Relaxed structures: Rb2HfCl6

In Rb2HfCl6, one Hf atom in 4 was replaced by Sc, Te or Ta. All runs used one cell of 36 atoms, in which the atoms and the lattice relaxed.

Rb2HfCl6 (Fm-3m), relaxed in r2SCAN:
{"group": "Fm-3m", "cell": {"a": 10.191}, "sites": [["Cl", "24e", 0, 0, 0.2407], ["Hf", "4a", 0, 0, 0], ["Rb", "8c", 0.25, 0.25, 0.25]]}

Rb2HfCl6 (Fm-3m), relaxed in r2SCAN+D3(BJ)-ATM:
{"group": "Fm-3m", "cell": {"a": 10.088}, "sites": [["Cl", "24e", 0, 0, 0.2428], ["Hf", "4a", 0, 0, 0], ["Rb", "8c", 0.25, 0.25, 0.25]]}

Sc substituting for Hf in Rb2HfCl6 (Fm-3m), 1 in 4, spin-polarized, relaxed in r2SCAN:
{"group": "Pm-3m", "cell": {"a": 10.164}, "sites": [["Cl", "6e", 0, 0, 0.2439], ["Cl", "6f", 0.2408, 0.5, 0.5], ["Cl", "12h", 0, 0.2586, 0.5], ["Hf", "3c", 0, 0.5, 0.5], ["Rb", "8g", 0.2474, 0.2474, 0.2474], ["Sc", "1a", 0, 0, 0]]}

Sc substituting for Hf in Rb2HfCl6 (Fm-3m), 1 in 4, spin-polarized, relaxed in PBEsol:
{"group": "Pm-3m", "cell": {"a": 10.062}, "sites": [["Cl", "6e", 0, 0, 0.2446], ["Cl", "6f", 0.242, 0.5, 0.5], ["Cl", "12h", 0, 0.2573, 0.5], ["Hf", "3c", 0, 0.5, 0.5], ["Rb", "8g", 0.247, 0.247, 0.247], ["Sc", "1a", 0, 0, 0]]}

Sc substituting for Hf in Rb2HfCl6 (Fm-3m), 1 in 4, spin-polarized, relaxed in r2SCAN+D3(BJ)-ATM:
{"group": "Pm-3m", "cell": {"a": 10.064}, "sites": [["Cl", "6e", 0, 0, 0.2458], ["Cl", "6f", 0.2429, 0.5, 0.5], ["Cl", "12h", 0, 0.2566, 0.5], ["Hf", "3c", 0, 0.5, 0.5], ["Rb", "8g", 0.2475, 0.2475, 0.2475], ["Sc", "1a", 0, 0, 0]]}

Te substituting for Hf in Rb2HfCl6 (Fm-3m), 1 in 4, relaxed in r2SCAN:
{"group": "Pm-3m", "cell": {"a": 10.219}, "sites": [["Cl", "6e", 0, 0, 0.2495], ["Cl", "6f", 0.2402, 0.5, 0.5], ["Cl", "12h", 0, 0.26, 0.5], ["Hf", "3c", 0, 0.5, 0.5], ["Rb", "8g", 0.2505, 0.2505, 0.2505], ["Te", "1a", 0, 0, 0]]}

Te substituting for Hf in Rb2HfCl6 (Fm-3m), 1 in 4, relaxed in PBEsol:
{"group": "Pm-3m", "cell": {"a": 10.127}, "sites": [["Cl", "6e", 0, 0, 0.2507], ["Cl", "6f", 0.2412, 0.5, 0.5], ["Cl", "12h", 0, 0.259, 0.5], ["Hf", "3c", 0, 0.5, 0.5], ["Rb", "8g", 0.2505, 0.2505, 0.2505], ["Te", "1a", 0, 0, 0]]}

Te substituting for Hf in Rb2HfCl6 (Fm-3m), 1 in 4, relaxed in r2SCAN+D3(BJ)-ATM:
{"group": "Pm-3m", "cell": {"a": 10.117}, "sites": [["Cl", "6e", 0, 0, 0.2515], ["Cl", "6f", 0.2422, 0.5, 0.5], ["Cl", "12h", 0, 0.258, 0.5], ["Hf", "3c", 0, 0.5, 0.5], ["Rb", "8g", 0.2504, 0.2504, 0.2504], ["Te", "1a", 0, 0, 0]]}

Ta substituting for Hf in Rb2HfCl6 (Fm-3m), 1 in 4, spin-polarized, relaxed in r2SCAN:
{"group": "Pm-3m", "cell": {"a": 10.168}, "sites": [["Cl", "6e", 0, 0, 0.2372], ["Cl", "6f", 0.2411, 0.5, 0.5], ["Cl", "12h", 0, 0.2587, 0.5], ["Hf", "3c", 0, 0.5, 0.5], ["Rb", "8g", 0.2496, 0.2496, 0.2496], ["Ta", "1a", 0, 0, 0]]}

Ta substituting for Hf in Rb2HfCl6 (Fm-3m), 1 in 4, spin-polarized, relaxed in PBEsol:
{"group": "Pm-3m", "cell": {"a": 10.07}, "sites": [["Cl", "6e", 0, 0, 0.2381], ["Cl", "6f", 0.2422, 0.5, 0.5], ["Cl", "12h", 0, 0.2575, 0.5], ["Hf", "3c", 0, 0.5, 0.5], ["Rb", "8g", 0.2496, 0.2496, 0.2496], ["Ta", "1a", 0, 0, 0]]}

Ta substituting for Hf in Rb2HfCl6 (Fm-3m), 1 in 4, spin-polarized, relaxed in r2SCAN+D3(BJ)-ATM:
{"group": "Pm-3m", "cell": {"a": 10.063}, "sites": [["Cl", "6e", 0, 0, 0.2393], ["Cl", "6f", 0.2432, 0.5, 0.5], ["Cl", "12h", 0, 0.2565, 0.5], ["Hf", "3c", 0, 0.5, 0.5], ["Rb", "8g", 0.2497, 0.2497, 0.2497], ["Ta", "1a", 0, 0, 0]]}
